Orthorhombic EuAg3Hg2 from first principles

This crystal was built from EuAu5 (P6/mmm) by replacing 60% of the Au by Ag in an ordered pattern, then replacing Au by Hg.

How was it computed?
PBEsol: plane-wave DFT (VASP), gave the structure
SevenNet-0: machine-learned potential, relaxed for itself
LDA (VWN): all-electron DFT (FLEUR), at the PBEsol geometry

Computing times, on virtual CPUs of a shared server
Method | k-points | One run
PBEsol (VASP) | 8×8×8 | 2.8 min on 16 CPUs
SevenNet-0 | n/a | under 1 s on 1 CPU
One run is the wall time to compute the 6-atom cell from scratch, at fixed geometry with those k-points, plus any analysis of its bands, orbitals and charges, which differs between methods.

A machine-learned potential finds that this structure, once disturbed, distorts and gains at least 7 meV per atom. The density of states is a broadened average over interpolated bands, and can be 20% or more from the value at the Fermi level itself. The orbitals' densities at the program's own Fermi level add up to more than the PBEsol density of states. Two such values in three are over 10% too low, and some by half. PBEsol: Without U the 4f levels lie too near the Fermi level. LDA (VWN): The open 4f shell is treated as ordinary bands, which puts it at or too near the Fermi level, so gaps aren't realistic. The spins were started parallel, and another order may lie lower.

What does the calculation predict?
Formation energy (eV/atom): PBEsol gives −0.215, SevenNet-0 gives −0.209
Spin moment per atom (μB): PBEsol gives 1.18, LDA (VWN) gives 1.18
Volume per atom (Å³): PBEsol gives 21.88, SevenNet-0 gives 23.91
Bulk modulus (GPa): SevenNet-0 gives 59
Density of states at E_F (states/eV per atom): PBEsol gives 0.81, LDA (VWN) gives 0.74

It has no band gap in PBEsol, and the states at the Fermi level are mainly Eu f.

What is known of its stability?
At 0 K, SevenNet-0 finds a vibration that is very soft or unstable.

Where are the atoms?
The crystal is orthorhombic (Cmmm). Its primitive cell in POSCAR format:
EuAg3Hg2
1.0
5.6495 -0.1072 0
-2.9175 5.0533 0
0 0 4.6503
Eu Ag Hg
1 3 2
Direct
0 0 0
0.3179 0.659 0
0.6821 0.341 0
0 0.5 0.5
0.5 0 0.5
0.5 0.5 0.5